Relaxed structures: Sb2SeTe2

A uniaxial stress strained a sheet of Sb2SeTe2 along a shortest lattice vector. Positive strain is tensile. The atoms and the rest of the lattice relaxed, so that the only stress is the imposed one.

A sheet of Sb2SeTe2, relaxed in PBE (VASP):
5
Lattice="4.2306 0 0 -2.1153 3.6638 0 0 0 20.0354" pbc="T T F"
Te 2.115 1.221 6.469
Sb 0 0 8.212
Se 0 2.443 10.018
Sb 2.115 1.221 11.823
Te 0 0 13.567

A sheet of Sb2SeTe2, +1% uniaxial strain along a shortest lattice vector, relaxed in PBE (VASP):
5
Lattice="4.2731 0 0 -2.1366 3.6559 0 0 0 20.0354" pbc="T T F"
Te 2.137 1.199 6.483
Sb 2.137 3.645 8.22
Se 0 2.437 10.018
Sb 2.137 1.229 11.815
Te 0 0.02 13.552

A sheet of Sb2SeTe2, +2% uniaxial strain along a shortest lattice vector, relaxed in PBE (VASP):
5
Lattice="4.3154 0 0 -2.1577 3.6473 0 0 0 20.0354" pbc="T T F"
Te 2.158 1.176 6.497
Sb 2.158 3.626 8.227
Se 0 2.432 10.018
Sb 2.158 1.237 11.808
Te 0 0.04 13.539

A sheet of Sb2SeTe2, +3% uniaxial strain along a shortest lattice vector, relaxed in PBE (VASP):
5
Lattice="4.3577 0 0 -2.1789 3.6384 0 0 0 20.0354" pbc="T T F"
Te 2.179 1.153 6.51
Sb 2.179 3.607 8.234
Se 0 2.426 10.018
Sb 2.179 1.244 11.802
Te 0 0.059 13.525

A sheet of Sb2SeTe2, +3% uniaxial strain along a shortest lattice vector, other dimensions held, relaxed in PBE (VASP):
5
Lattice="4.3577 0 0 -2.1789 3.664 0 0 0 20.0354" pbc="T T F"
Te 2.179 1.174 6.522
Sb 2.179 3.639 8.24
Se 0 2.443 10.018
Sb 2.179 1.246 11.795
Te 0 0.047 13.513
